Monoclinic W2SiGe3 from first principles

W2SiGe3 was modelled from Ti2SiGe3 (C2; itself made from TiGe2 by substitution) by replacing Ti by W.

Method
r2SCAN: meta-GGA DFT (our DFT code), gave the structure
PBEsol: plane-wave DFT (our DFT code), relaxed for itself

Computing times, on virtual CPUs of a shared AMD EPYC server
Method | k-points | One run
r2SCAN (our DFT code) | 9×9×8 | 1.8 min on 1 CPU
PBEsol (our DFT code) | 9×9×8 | 58 s on 1 CPU
SCAN (VASP) | 9×9×8 | not given
HSE06 (our DFT code) | 7×7×7 | 81 s on 4 CPUs
One run is the wall time to compute the 6-atom cell from scratch, at fixed geometry with those k-points, plus any analysis of its bands, orbitals and charges, which differs between methods.

A machine-learned potential finds that this structure, once disturbed, distorts and gains at least 6 meV per atom. The plasma energy is the unscreened one, from the bands' slopes on the Fermi surface, which was sampled on a fine grid of its own, and not on the k-mesh. It is not the plasmon's energy, which is shifted by transitions between bands. Among metals that have been measured, Drude fits to optical data mostly come within 10% of such values for simple and noble metals. They are up to about 40% lower for transition metals and their compounds, and lower still for strongly correlated ones. The mean over directions is a root mean square. Spin-orbit coupling can matter with W: in tests on metals with 5d elements, it lowered the plasma energy by 5% typically and 17% at most. The product ρλ of resistivity and mean free path follows from the Fermi surface alone, which was sampled on a fine grid of its own, and not on the k-mesh. It assumes one mean free path λ for all electrons, and gives neither ρ nor λ by itself. The smaller it is, the less resistivity a thin film's or wire's surfaces add. As a guide to real films it is rough: among metals that have been measured, fits to resistivity against thickness match it for some, and are larger for most, at times tenfold. The mean over directions is a harmonic one. Spin-orbit coupling can matter with W: in tests on W and Pt, it raised ρλ by 10 to 25%.

Properties
Method | Formation energy (eV/atom) | Volume per atom (Å³) | Drude plasma energy (mean over directions), in eV | Resistivity times mean free path, ρλ (mean over directions), in 10⁻¹⁶ Ω m²
r2SCAN | 0.190 | 14.66 | 3.72 | 17.9
PBEsol | 0.018 | 14.55 | 3.76 | 16.7

It has no band gap in r2SCAN, and the states at the Fermi level are mainly W d. It has none in HSE06 either.

Stability
At 0 K, PBEsol finds no imaginary vibration at the zone centre. In r2SCAN it is unstable against its elements.

Structure
The crystal is monoclinic (C2). Its primitive cell in POSCAR format:
W2SiGe3
1.0
2.3593 -4.1121 0.0002
2.3593 4.1121 0.0002
-2.3599 0 4.5339
Si W Ge
1 2 3
Direct
0.8349 0.1651 0
0.7529 0.2471 0.5
0.4996 0.5004 0
0.0862 0.9138 0.5
0.1634 0.8366 0
0.4131 0.5869 0.5